Relaxed structures: In3BP4

In In3BP4, every P atom was replaced by As or Sb. Each began in the structure of In3BP4, and the atoms and the lattice relaxed within its symmetry.

In3BAs4 (Amm2), relaxed in r2SCAN (VASP):
{"group": "Amm2", "cell": {"a": 4.095, "b": 8.189, "c": 11.702}, "sites": [["As", "2b", 0.5, 0, 0.3756], ["As", "2b", 0.5, 0, 0.9002], ["As", "4d", 0, 0.2157, 0.1089], ["B", "2a", 0, 0, 0.0057], ["In", "2a", 0, 0, 0.5033], ["In", "4e", 0.5, 0.2481, 0.7487]]}

In3BSb4 (Amm2), relaxed in PBEsol (VASP):
{"group": "Amm2", "cell": {"a": 4.354, "b": 8.788, "c": 12.535}, "sites": [["B", "2a", 0, 0, 0.002], ["In", "2a", 0, 0, 0.5048], ["In", "4e", 0.5, 0.2455, 0.7494], ["Sb", "2b", 0.5, 0, 0.3741], ["Sb", "2b", 0.5, 0, 0.9004], ["Sb", "4d", 0, 0.218, 0.1099]]}

In3BAs4 (Amm2), held on the lattice of In3BP4, relaxed in r2SCAN (VASP):
{"group": "Amm2", "cell": {"a": 3.943, "b": 7.88, "c": 11.268}, "sites": [["As", "2b", 0.5, 0, 0.3753], ["As", "2b", 0.5, 0, 0.902], ["As", "4d", 0, 0.2139, 0.1087], ["B", "2a", 0, 0, 0.0019], ["In", "2a", 0, 0, 0.5062], ["In", "4e", 0.5, 0.2442, 0.7487]]}

In3BAs4 (Amm2), held on the lattice of In3BP4, relaxed in PBEsol (VASP):
{"group": "Amm2", "cell": {"a": 3.91, "b": 7.85, "c": 11.21}, "sites": [["As", "2b", 0.5, 0, 0.3743], ["As", "2b", 0.5, 0, 0.9038], ["As", "4d", 0, 0.2128, 0.1082], ["B", "2a", 0, 0, 0.0003], ["In", "2a", 0, 0, 0.5074], ["In", "4e", 0.5, 0.2422, 0.7489]]}
